Relaxed structures: InGaSSe

One point defect at a time was put into InGaSSe: S vacancy; In vacancy. The perfect cell has 28 atoms. Its lattice was held, and the atoms relaxed.

A neutral S vacancy in InGaSSe (R3m), 28-atom cell, relaxed in PBE+D3(BJ) (GPAW):
{"group": "R3", "cell": {"a": 10.069, "c": 24.123}, "sites": [["Ga", "3a", 0, 0, 0.4252], ["Ga", "9b", 0.0411, 0.8276, 0.0924], ["Ga", "9b", 0.1441, 0.4278, 0.4251], ["In", "3a", 0, 0, 0.5333], ["In", "9b", 0.044, 0.8153, 0.2033], ["In", "9b", 0.1452, 0.4285, 0.5334], ["S", "9b", 0.0519, 0.8079, 0.7183], ["S", "9b", 0.142, 0.4219, 0.0526], ["Se", "3a", 0, 0, 0.2668], ["Se", "9b", 0.0492, 0.8121, 0.9259], ["Se", "9b", 0.1431, 0.4282, 0.258]]}

A neutral In vacancy in InGaSSe (R3m), 28-atom cell, spin-polarized, relaxed in PBE+D3(BJ) (GPAW):
{"group": "R3", "cell": {"a": 10.069, "c": 24.123}, "sites": [["Ga", "3a", 0, 0, 0.6533], ["Ga", "9b", 0.0431, 0.8069, 0.3832], ["Ga", "9b", 0.1476, 0.4289, 0.7153], ["In", "9b", 0.0643, 0.803, 0.4921], ["In", "9b", 0.1385, 0.4155, 0.8238], ["S", "3a", 0, 0, 0.3413], ["S", "9b", 0.0506, 0.8111, 0.0061], ["S", "9b", 0.1341, 0.4161, 0.3363], ["Se", "3a", 0, 0, 0.5459], ["Se", "9b", 0.054, 0.8154, 0.2136], ["Se", "9b", 0.167, 0.4653, 0.5439]]}
